Relaxed structures: Mg2Cd2Zn3S7

One point defect at a time was put into Mg2Cd2Zn3S7: Zn-on-Cd antisite (site 2 of 2); Mg interstitial. The perfect cell has 28 atoms. Its lattice was held, and the atoms relaxed.

Mg2Cd2Zn3S7 (P1), relaxed in HSE06 (VASP):
28
Lattice="-1.1125 -3.9641 5.5007 -1.1125 3.9641 5.5007 -13.1223 1.982 -5.5109" pbc="T T T"
S -11.531 1.982 -3.654
S -13.861 0 -1.377
S -13.861 3.965 -1.377
S -10.028 0 -0.755
Zn -4 0 -0.787
Mg -14.221 1.983 -0.017
S -6.102 -0.001 0.293
Cd -10.339 -1.982 0.786
S -2.283 0.001 0.813
Cd -10.339 1.982 0.786
Zn -6.375 -1.983 1.59
Zn -6.375 1.981 1.59
S -12.643 1.982 1.847
Cd -2.567 -1.981 2.362
Cd -2.567 1.983 2.362
S -8.518 -1.982 2.558
S -8.518 1.982 2.558
Zn -12.843 -0.001 3.131
Zn -12.843 3.963 3.131
S -4.882 -1.982 3.413
S -4.882 1.982 3.413
Mg -8.833 0 3.937
Mg -8.833 3.964 3.937
S -11.14 0 4.746
Zn -5.112 0 4.714
Mg -15.333 1.983 5.483
S -7.214 -0.001 5.793
S -3.396 0.001 6.314

Mg2Cd2Zn3S7 (P1), relaxed in PBEsol (VASP):
28
Lattice="-1.105 -3.9269 5.4604 -1.105 3.9269 5.4604 -13.0169 1.9634 -5.4671" pbc="T T T"
S -11.431 1.964 -3.611
S -13.746 0 -1.386
S -13.746 3.927 -1.386
Zn -3.975 0.002 -0.781
S -9.96 -0.001 -0.749
Mg -14.109 1.963 -0.014
S -6.039 0 0.309
Cd -10.259 -1.964 0.785
S -2.283 0 0.805
Cd -10.259 1.962 0.785
Zn -6.311 -1.964 1.582
Zn -6.311 1.963 1.582
S -12.536 1.964 1.849
Cd -2.56 -1.963 2.347
Cd -2.56 1.964 2.347
S -8.437 -1.964 2.522
S -8.437 1.963 2.522
Zn -12.738 0 3.109
Zn -12.738 3.927 3.109
S -4.852 -1.962 3.4
S -4.852 1.965 3.4
Mg -8.759 -0.001 3.914
Mg -8.759 3.926 3.914
S -11.065 -0.001 4.712
Zn -5.08 0.002 4.68
Mg -15.214 1.963 5.446
S -7.144 0 5.769
S -3.388 0 6.265

Mg2Cd2Zn3S7 (P1), relaxed in r2SCAN (VASP):
28
Lattice="-1.1117 -3.947 5.4875 -1.1117 3.947 5.4875 -13.0838 1.9735 -5.4919" pbc="T T T"
S -11.503 1.967 -3.633
Mg -7.691 0.004 -1.554
S -13.813 -0.002 -1.373
S -13.813 3.945 -1.373
S -9.998 -0.001 -0.761
Zn -3.995 0 -0.781
Mg -14.181 1.972 -0.013
S -6.079 0.003 0.305
Cd -10.315 -1.974 0.791
S -2.282 0.001 0.799
Cd -10.315 1.973 0.791
Zn -6.356 -1.97 1.592
Zn -6.356 1.977 1.592
S -12.614 1.967 1.854
Cd -2.569 -1.972 2.36
Cd -2.569 1.975 2.36
S -8.485 -1.97 2.551
S -8.485 1.977 2.551
Zn -12.806 -0.009 3.129
Zn -12.806 3.938 3.129
S -4.881 -1.972 3.414
S -4.881 1.975 3.414
Mg -8.803 0.004 3.934
S -11.11 -0.001 4.727
Zn -5.107 0 4.706
Mg -15.292 1.972 5.474
S -7.19 0.003 5.792
S -3.394 0.001 6.287

A neutral Zn-on-Cd antisite (site 2 of 2) in Mg2Cd2Zn3S7 (P1), 28-atom cell, relaxed in HSE06 (VASP):
28
Lattice="-1.1125 -3.9641 5.5007 -1.1125 3.9641 5.5007 -13.1223 1.982 -5.5109" pbc="T T T"
S -11.541 1.988 -3.674
Mg -7.737 0.001 -1.564
S -13.861 3.965 -1.367
S -10.075 -0.001 -0.781
Zn -3.955 0.001 -0.773
S -6.084 0.005 0.279
Cd -10.323 -1.98 0.792
Cd -10.355 1.981 0.779
S -2.306 -0.1 0.922
Zn -6.299 -1.984 1.605
Zn -6.366 1.981 1.591
S -12.672 1.974 1.827
Zn -2.571 -1.982 2.344
Cd -2.558 1.983 2.361
S -8.522 1.984 2.547
S -8.47 -1.983 2.553
Zn -12.844 -0.001 3.131
Zn -12.926 3.963 3.111
S -4.724 -1.982 3.395
S -4.873 1.982 3.419
Mg -8.813 0 3.936
S -0.887 -1.982 4.044
S -11.129 0.001 4.74
Zn -5.059 0 4.727
Mg -1.145 -3.958 5.487
Mg -1.151 -0.005 5.482
S -7.18 -0.007 5.786
S -3.417 0.102 6.424

A neutral Zn-on-Cd antisite (site 2 of 2) in Mg2Cd2Zn3S7 (P1), 28-atom cell, relaxed in PBEsol (VASP):
28
Lattice="-1.105 -3.9269 5.4604 -1.105 3.9269 5.4604 -13.0169 1.9634 -5.4671" pbc="T T T"
S -11.441 1.969 -3.631
Mg -7.676 0.001 -1.546
S -13.744 3.927 -1.374
S -10.014 -0.002 -0.775
Zn -3.926 0.003 -0.766
S -6.02 0.005 0.294
Cd -10.241 -1.963 0.793
Cd -10.278 1.962 0.778
S -2.306 -0.105 0.918
Zn -6.231 -1.964 1.598
Zn -6.303 1.963 1.582
S -12.568 1.957 1.829
Zn -2.567 -1.963 2.328
Cd -2.549 1.964 2.344
S -8.385 -1.966 2.517
S -8.442 1.966 2.51
Zn -12.739 0 3.109
Zn -12.829 3.927 3.089
S -4.688 -1.963 3.381
S -4.842 1.964 3.405
Mg -8.737 0 3.912
S -0.886 -1.964 3.986
S -11.052 0.001 4.705
Zn -5.022 -0.002 4.694
Mg -1.14 -3.919 5.446
Mg -1.148 -0.008 5.44
S -7.108 -0.006 5.761
S -3.41 0.107 6.381

A neutral Zn-on-Cd antisite (site 2 of 2) in Mg2Cd2Zn3S7 (P1), 28-atom cell, relaxed in r2SCAN (VASP):
28
Lattice="-1.1117 -3.947 5.4875 -1.1117 3.947 5.4875 -13.0838 1.9735 -5.4919" pbc="T T T"
S -11.514 1.979 -3.654
Mg -7.711 0.005 -1.555
S -13.816 3.948 -1.359
S -10.052 0.001 -0.787
Zn -3.944 0.003 -0.764
S -6.058 0.006 0.29
Cd -10.295 -1.971 0.8
Cd -10.335 1.975 0.786
S -2.307 -0.103 0.918
Zn -6.261 -1.978 1.601
Zn -6.342 1.97 1.597
S -12.648 1.963 1.835
Zn -2.578 -1.971 2.332
Cd -2.562 1.978 2.361
S -8.426 -1.974 2.543
S -8.489 1.977 2.541
Zn -12.813 -0.005 3.13
Zn -12.895 3.945 3.108
S -4.709 -1.975 3.393
S -4.872 1.974 3.424
Mg -8.783 -0.001 3.93
S -0.892 -1.973 4.018
S -11.1 0.001 4.721
Zn -5.048 -0.005 4.718
Mg -1.148 -3.937 5.471
Mg -1.155 -0.008 5.466
S -7.152 -0.011 5.783
S -3.419 0.109 6.405

A neutral Mg interstitial in Mg2Cd2Zn3S7 (P1), 28-atom cell, relaxed in HSE06 (VASP):
29
Lattice="-1.1125 -3.9641 5.5007 -1.1125 3.9641 5.5007 -13.1223 1.982 -5.5109" pbc="T T T"
S -13.56 3.355 -2.157
Mg -7.805 0.127 -1.549
S -13.809 -0.212 -1.16
S -10.124 0.197 -0.829
Zn -4.202 0.123 -0.744
Mg -14.093 2.265 0.04
S -6.265 0.096 0.354
Cd -10.385 2.125 0.817
S -13.544 4.584 0.938
S -2.66 0.032 0.963
Mg -0.38 0.744 0.951
Cd -10.493 -1.637 1.175
Zn -6.346 -1.872 1.684
Zn -6.474 2.066 1.653
S -12.619 1.767 2.011
Cd -2.821 2.102 2.41
Cd -2.478 -1.997 2.482
S -8.608 2.078 2.622
S -8.429 -1.831 2.709
Zn -12.095 -0.481 2.76
Zn -12.832 4.017 3.028
S -4.844 -1.913 3.492
S -5.027 2.075 3.528
Mg -8.914 0.138 4.074
Mg -13.65 1.398 4.344
Zn -5.135 0.049 4.8
S -11.268 0.298 4.966
S -7.234 0.095 5.892
S -3.332 0.032 6.333

A neutral Mg interstitial in Mg2Cd2Zn3S7 (P1), 28-atom cell, relaxed in PBEsol (VASP):
29
Lattice="-1.105 -3.9269 5.4604 -1.105 3.9269 5.4604 -13.0169 1.9634 -5.4671" pbc="T T T"
S -13.445 3.375 -2.143
Mg -7.751 0.098 -1.527
S -13.69 -0.154 -1.181
S -10.072 0.147 -0.797
Zn -4.18 0.117 -0.736
Mg -13.969 2.24 0.014
S -6.21 0.079 0.37
Cd -10.292 2.095 0.803
S -2.644 0.03 0.948
S -13.446 4.557 0.924
Cd -10.46 -1.65 1.218
Zn -6.405 2.033 1.647
Zn -6.288 -1.874 1.674
S -12.498 1.755 1.988
Cd -2.813 2.084 2.398
Cd -2.464 -1.98 2.454
S -8.525 2.035 2.586
S -8.365 -1.84 2.67
Zn -12.043 -0.478 2.777
Zn -12.708 4.017 2.981
S -4.812 -1.905 3.47
S -4.998 2.046 3.52
Mg -8.842 0.113 4.051
Mg -13.502 1.462 4.327
Zn -5.094 0.035 4.769
S -11.181 0.295 4.938
S -7.16 0.077 5.864
S -3.31 0.025 6.279
Mg -1.479 -3.128 6.391

A neutral Mg interstitial in Mg2Cd2Zn3S7 (P1), 28-atom cell, relaxed in r2SCAN (VASP):
29
Lattice="-1.1117 -3.947 5.4875 -1.1117 3.947 5.4875 -13.0838 1.9735 -5.4919" pbc="T T T"
S -13.514 3.348 -2.15
Mg -7.783 0.11 -1.543
S -13.766 -0.203 -1.156
S -10.103 0.184 -0.83
Zn -4.203 0.124 -0.74
Mg -14.043 2.257 0.036
S -6.251 0.085 0.362
Cd -10.349 2.113 0.815
Mg -0.392 0.759 0.944
S -13.511 4.577 0.946
S -2.667 0.039 0.951
Cd -10.492 -1.632 1.207
Zn -6.449 2.047 1.647
Zn -6.326 -1.875 1.681
S -12.576 1.76 2.011
Cd -2.823 2.108 2.418
Cd -2.474 -1.986 2.47
S -8.57 2.055 2.614
S -8.398 -1.838 2.701
Zn -12.068 -0.466 2.775
Zn -12.799 4.009 3.021
S -4.841 -1.908 3.486
S -5.03 2.064 3.529
Mg -8.881 0.124 4.071
Mg -13.604 1.41 4.345
Zn -5.122 0.046 4.786
S -11.231 0.305 4.958
S -7.202 0.085 5.887
S -3.321 0.032 6.299
